SnZr2GeO8 (P-4m2)

SnZr2GeO8 was modelled from HfZr2TiO8 (P-4m2; itself made from ZrO2 by substitution) by replacing Ti by Ge, then replacing Hf by Sn.

Structure relaxed by PBEsol in the program VASP. Relaxed separately: the machine-learned potential MACE-MPA-0.

Computing times, on virtual CPUs of a shared server
Method | k-points | One run
PBEsol (VASP) | 10×10×3 | 4.6 min on 1 CPU
MACE-MPA-0 | n/a | under 1 s on 1 CPU
One run is the wall time to compute the 12-atom cell from scratch, at fixed geometry with those k-points, plus any analysis of its bands, orbitals and charges, which differs between methods.

A machine-learned potential finds that this structure, once disturbed, distorts and gains at least 87 meV per atom.

{"space_group": "P-4m2 (No. 115)", "abc_angstrom": [3.511, 3.511, 10.691], "angles": [90, 90, 90], "sites": [["O", "2g", 0.5, 0, 0.0941], ["O", "2g", 0, 0.5, 0.1607], ["O", "2g", 0, 0.5, 0.419], ["O", "2g", 0.5, 0, 0.3448], ["Ge", "1c", 0.5, 0.5, 0.5], ["Zr", "2e", 0, 0, 0.2536], ["Sn", "1b", 0.5, 0.5, 0]]}

Zr has 8 O at 2.01 to 2.49 Å; Sn has 8 O at 2.02 to 2.46 Å; Ge has 8 O at 1.96 to 2.42 Å.

Band gap (eV): PBEsol gives 1.00
Formation energy (eV/atom): PBEsol gives −2.487, MACE-MPA-0 gives −2.482
Volume per atom (Å³): PBEsol gives 10.98, MACE-MPA-0 gives 11.43
Harmonic-mean electron mass (m_e): PBEsol gives 0.286

In PBEsol the gap is direct; the valence edge is mainly O p; the conduction edge is mainly Ge s and O p.

At 0 K, MACE-MPA-0 finds it unstable, with imaginary vibration at the zone centre (down to 122i cm⁻¹).